Relaxed structures: AuBiOSe

In AuBiOSe, one O atom in 8 (site 1 of 2) was replaced by N or Cl. All runs used one cell of 32 atoms, in which the atoms and the lattice relaxed.

AuBiOSe (P21), relaxed in PBEsol:
{"group": "P2_1", "cell": {"a": 5.625, "b": 5.701, "c": 10.379, "beta": 90.17}, "sites": [["Au", "2a", 0.1058, 0.4857, 0.4933], ["Au", "2a", 0.2913, 0.8092, 0.6712], ["Bi", "2a", 0.0205, 0.5226, 0.1218], ["Bi", "2a", 0.4972, 0.5186, 0.8846], ["O", "2a", 0.2534, 0.7641, 0.0003], ["O", "2a", 0.2571, 0.2715, 0.0049], ["Se", "2a", 0.0156, 0.0007, 0.2777], ["Se", "2a", 0.3955, 0.5932, 0.3246]]}

N substituting for O (site 1 of 2) in AuBiOSe (P21), 1 in 8, relaxed in PBEsol:
32
Lattice="5.5964 5.6622 0.3214 5.644 -5.7099 0.3044 6.4145 -0.0457 -10.149" pbc="T T T"
O 10.64 -1.622 -9.878
O 10.542 4.066 -9.878
O 13.45 -1.608 -9.756
O 16.193 1.219 -9.557
Bi 9.099 -0.228 -8.823
Bi 11.874 -3.077 -8.608
Bi 11.937 2.685 -8.645
Bi 14.763 -0.227 -8.47
Se 6.145 -0.056 -7.123
Se 11.748 -0.036 -6.895
Se 9.534 2.319 -6.673
Se 9.604 -3.436 -6.596
Au 7.84 -1.815 -6.626
Au 13.343 -1.861 -6.253
Au 10.984 3 -4.806
Au 11.062 -2.821 -4.709
Au 6.639 -0.067 -4.695
Au 12.265 0.022 -4.492
Au 4.245 1.091 -3.213
Au 9.951 1.073 -3.116
Se 8.062 5.156 -2.888
Se 5.943 -2.766 -2.726
Se 8.115 -0.442 -2.747
Se 5.914 2.841 -2.586
Bi 5.723 -0.157 -0.88
Bi 8.51 -3.004 -0.726
Bi 8.44 2.691 -0.725
Bi 11.437 -0.249 -0.632
O 1.41 1.315 0.05
O 4.202 1.291 0.186
O 7.038 1.227 0.391
N 7.015 4.092 0.368
